Relaxed structures: Ca3PtZn3

In Ca3PtZn3, one Pt atom in 4 was replaced by Fe, Cu or Ag. All runs used one cell of 28 atoms, in which the atoms and the lattice relaxed.

Ca3PtZn3 (P-1), relaxed in r2SCAN:
{"group": "P-1", "cell": {"a": 4.233, "b": 5.776, "c": 14.643, "alpha": 90.75, "beta": 98.27, "gamma": 111.35}, "sites": [["Ca", "2i", 0.0105, 0.261, 0.7588], ["Ca", "2i", 0.1897, 0.302, 0.0786], ["Ca", "2i", 0.3618, 0.3369, 0.3871], ["Pt", "2i", 0.3512, 0.0813, 0.6181], ["Zn", "2i", 0.1239, 0.7859, 0.4647], ["Zn", "2i", 0.315, 0.86, 0.768], ["Zn", "2i", 0.4821, 0.8887, 0.0769]]}

Ca3PtZn3 (P-1), relaxed in PBEsol:
{"group": "P-1", "cell": {"a": 4.199, "b": 5.715, "c": 14.485, "alpha": 90.53, "beta": 98.29, "gamma": 111.41}, "sites": [["Ca", "2i", 0.0106, 0.2617, 0.7584], ["Ca", "2i", 0.1895, 0.3019, 0.0785], ["Ca", "2i", 0.3604, 0.3337, 0.3873], ["Pt", "2i", 0.3517, 0.0829, 0.6174], ["Zn", "2i", 0.1185, 0.7745, 0.4652], ["Zn", "2i", 0.3137, 0.8577, 0.768], ["Zn", "2i", 0.4808, 0.8863, 0.0769]]}

Fe substituting for Pt in Ca3PtZn3 (P-1), 1 in 4, spin-polarized, relaxed in r2SCAN:
28
Lattice="5.3561 2.1559 -0.0842 -5.3643 6.4886 0.0823 0.9219 -2.1653 14.2191" pbc="T T T"
Zn 0.647 2.167 1.068
Ca 3.812 2.162 1.056
Ca -1.552 4.309 1.135
Zn 0.641 6.466 1.099
Zn -0.489 2.159 3.328
Ca 1.639 4.314 3.423
Zn -0.492 6.477 3.353
Ca -3.71 6.485 3.512
Pt 0.84 2.123 5.496
Ca 3.995 2.175 5.488
Ca -1.385 4.305 5.53
Pt 0.845 6.514 5.517
Zn 1.791 0.005 6.609
Zn 1.614 4.312 6.563
Zn -0.691 2.166 7.668
Zn -0.773 6.486 7.652
Fe 0.134 -0.004 8.639
Ca 2.319 2.221 8.687
Ca -3.027 4.267 8.742
Pt 0.084 4.338 8.749
Ca 4.568 -0.065 10.736
Zn 1.365 -0.033 10.811
Ca -0.727 2.215 10.841
Zn 1.425 4.353 10.908
Ca 2.428 2.157 13.046
Zn 0.233 -0.002 13.074
Zn 0.208 4.318 13.145
Ca -2.949 4.321 13.165

Fe substituting for Pt in Ca3PtZn3 (P-1), 1 in 4, spin-polarized, relaxed in PBEsol:
28
Lattice="5.3141 2.1023 -0.054 -5.3177 6.3164 0.055 0.9918 -2.1034 14.2311" pbc="T T T"
Zn 0.669 2.106 1.072
Ca 3.783 2.103 1.075
Ca -1.536 4.205 1.116
Zn 0.664 6.304 1.087
Zn -0.521 2.115 3.306
Zn -0.523 6.299 3.322
Ca 1.634 4.215 3.431
Ca -3.689 6.305 3.495
Pt 0.817 2.09 5.448
Ca 3.93 2.1 5.49
Pt 0.835 6.32 5.465
Ca -1.358 4.216 5.569
Zn 1.678 4.197 6.596
Zn 1.631 0.004 6.676
Zn -0.628 2.047 7.679
Zn -0.618 6.39 7.691
Fe 0.226 0.012 8.747
Ca 2.4 2.11 8.714
Ca -2.921 4.202 8.753
Pt 0.171 4.214 8.758
Ca 4.626 -0.024 10.746
Zn 1.452 -0.016 10.835
Ca -0.647 2.134 10.815
Zn 1.504 4.235 10.909
Zn 0.298 -0.002 13.098
Ca 2.498 2.107 13.074
Ca -2.823 4.212 13.15
Zn 0.284 4.216 13.132

Cu substituting for Pt in Ca3PtZn3 (P-1), 1 in 4, relaxed in r2SCAN:
28
Lattice="5.3881 2.1142 -0.04 -5.3934 6.3565 0.0435 1.043 -2.1124 14.3795" pbc="T T T"
Zn 0.663 2.117 1.081
Ca 3.83 2.116 1.094
Ca -1.56 4.228 1.138
Zn 0.66 6.339 1.107
Zn -0.512 2.122 3.343
Zn -0.52 6.345 3.357
Ca 1.655 4.235 3.461
Ca -3.741 6.35 3.502
Pt 0.847 2.104 5.501
Ca 3.984 2.12 5.544
Pt 0.842 6.358 5.511
Ca -1.397 4.234 5.595
Zn 1.657 -0.003 6.694
Zn 1.649 4.23 6.67
Zn -0.572 2.098 7.736
Zn -0.58 6.391 7.74
Cu 0.22 0.007 8.828
Ca 2.45 2.147 8.809
Ca -2.908 4.217 8.845
Pt 0.203 4.245 8.886
Ca 4.748 -0.04 10.91
Zn 1.52 -0.006 10.975
Ca -0.613 2.171 10.963
Zn 1.571 4.257 11.045
Zn 0.349 0.015 13.235
Ca 2.575 2.128 13.217
Ca -2.83 4.245 13.283
Zn 0.338 4.246 13.289

Cu substituting for Pt in Ca3PtZn3 (P-1), 1 in 4, relaxed in PBEsol:
28
Lattice="5.3192 2.1053 -0.058 -5.3278 6.3382 0.0604 0.9819 -2.1078 14.1665" pbc="T T T"
Zn 0.665 2.111 1.065
Ca 3.78 2.107 1.066
Ca -1.543 4.214 1.125
Zn 0.662 6.318 1.092
Zn -0.519 2.115 3.3
Zn -0.532 6.322 3.317
Ca 1.633 4.221 3.414
Ca -3.697 6.328 3.472
Pt 0.837 2.093 5.445
Ca 3.946 2.11 5.453
Ca -1.364 4.218 5.527
Pt 0.831 6.337 5.458
Zn 1.716 -0.002 6.594
Zn 1.692 4.213 6.572
Zn -0.677 2.09 7.621
Zn -0.698 6.369 7.625
Cu 0.167 0.006 8.666
Ca 2.357 2.139 8.671
Ca -2.94 4.204 8.719
Pt 0.15 4.232 8.73
Ca 4.638 -0.044 10.726
Zn 1.463 -0.006 10.798
Ca -0.655 2.167 10.795
Zn 1.516 4.243 10.875
Zn 0.281 0.012 13.036
Ca 2.491 2.118 13.014
Ca -2.845 4.234 13.097
Zn 0.271 4.232 13.092

Ag substituting for Pt in Ca3PtZn3 (P-1), 1 in 4, relaxed in r2SCAN:
28
Lattice="5.3835 2.1395 -0.0544 -5.391 6.438 0.06 1.0032 -2.1357 14.3466" pbc="T T T"
Zn 0.67 2.146 1.096
Ca 3.839 2.145 1.091
Zn 0.66 6.415 1.123
Ca -1.548 4.277 1.161
Zn -0.495 2.132 3.352
Zn -0.5 6.44 3.369
Ca 1.646 4.274 3.464
Ca -3.727 6.443 3.487
Pt 0.862 2.113 5.528
Ca 4.027 2.167 5.534
Ca -1.418 4.263 5.511
Pt 0.839 6.458 5.529
Zn 1.855 -0.008 6.578
Zn 1.61 4.293 6.646
Zn -0.693 2.241 7.672
Zn -0.766 6.353 7.653
Ag 0.141 -0.004 8.745
Ca 2.355 2.209 8.766
Ca -2.974 4.247 8.819
Pt 0.152 4.311 8.883
Ca 4.705 -0.054 10.892
Zn 1.52 -0.001 11.02
Ca -0.651 2.219 10.966
Zn 1.529 4.316 11.032
Zn 0.324 0.027 13.236
Ca 2.542 2.168 13.204
Ca -2.868 4.295 13.291
Zn 0.306 4.297 13.281

Ag substituting for Pt in Ca3PtZn3 (P-1), 1 in 4, relaxed in PBEsol:
28
Lattice="5.3292 2.1278 -0.0676 -5.3407 6.4133 0.071 0.9581 -2.1309 14.1211" pbc="T T T"
Zn 0.676 2.137 1.078
Ca 3.799 2.132 1.064
Ca -1.534 4.26 1.144
Zn 0.668 6.388 1.103
Zn -0.511 2.123 3.304
Zn -0.525 6.41 3.318
Ca 1.626 4.258 3.409
Ca -3.701 6.413 3.448
Ca 3.984 2.15 5.435
Ca -1.389 4.25 5.439
Pt 0.846 2.103 5.462
Pt 0.826 6.427 5.46
Zn 1.866 -0.009 6.483
Zn 1.656 4.273 6.541
Zn -0.832 6.335 7.539
Zn -0.785 2.218 7.554
Ag 0.107 -0.003 8.587
Ca 2.286 2.192 8.619
Ca -2.99 4.234 8.687
Pt 0.116 4.287 8.721
Ca 4.63 -0.06 10.704
Zn 1.488 -0.004 10.834
Ca -0.679 2.209 10.788
Zn 1.498 4.293 10.852
Zn 0.269 0.021 13.024
Ca 2.48 2.152 12.99
Ca -2.874 4.278 13.088
Zn 0.253 4.276 13.069
